Crystal record: SrPt2SnAs (P21/m)

The starting structure is a calculated one from the Open Quantum Materials Database.

How was it computed?
Structure relaxed by r2SCAN in the program VASP. Also run on that structure: the hybrid HSE06 (VASP). Relaxed separately: PBEsol (VASP) and the machine-learned potential PET-OMAD-S.

Computing times, on virtual CPUs of a shared Intel Xeon server
Method | k-points | One run
r2SCAN (VASP) | 8×8×3 | not given
r2SCAN (GPAW) | 8×8×3 | 5 min on 8 CPUs
PBEsol (VASP) | 8×8×3 | not given
rMS-RPBEl (VASP) | 8×8×3 | not given
HSE06 (VASP) | 8×8×4 | not given
PET-OMAD-S | n/a | under 1 s on 1 CPU
One run is the wall time to compute the 10-atom cell from scratch, at fixed geometry with those k-points, plus any analysis of its bands, orbitals and charges, which differs between methods. HSE06 (VASP) takes its exact exchange from every second k-point along each axis.

HSE06 tends to make a metal's bands too wide and its moments too large, so a GGA is often nearer to measurement. The density of states is a broadened average over interpolated bands, and can be 20% or more from the value at the Fermi level itself.

What does the calculation predict?
Property | Method and value
Formation energy (eV/atom) | r2SCAN gives −0.854, PBEsol gives −0.789, PET-OMAD-S gives −0.771
Volume per atom (Å³) | r2SCAN gives 21.40, PBEsol gives 20.96, PET-OMAD-S gives 21.00
Bulk modulus (GPa) | PET-OMAD-S gives 97
Density of states at E_F (states/eV per atom) | r2SCAN gives 0.43, HSE06 gives 0.35, PBEsol gives 0.46

It has no band gap in r2SCAN. It has none in HSE06 either.

What is known of its stability?
At 0 K, PET-OMAD-S finds it unstable, with imaginary vibration in a supercell of 80 atoms (down to 32i cm⁻¹).

Where are the atoms?
data_SrPt2SnAs
_symmetry_space_group_name_H-M 'P21/m'
_symmetry_Int_Tables_number 11
_cell_length_a 4.564
_cell_length_b 4.49
_cell_length_c 10.44
_cell_angle_alpha 90
_cell_angle_beta 90.48
_cell_angle_gamma 90
loop_
_atom_site_label
_atom_site_fract_x
_atom_site_fract_y
_atom_site_fract_z
As1 0.782 0.25 0.3813
Sr1 0.2456 0.75 0.2669
Sn1 0.2522 0.25 0.0014
Pt1 0.7546 0.25 0.1426
Pt2 0.301 0.25 0.5035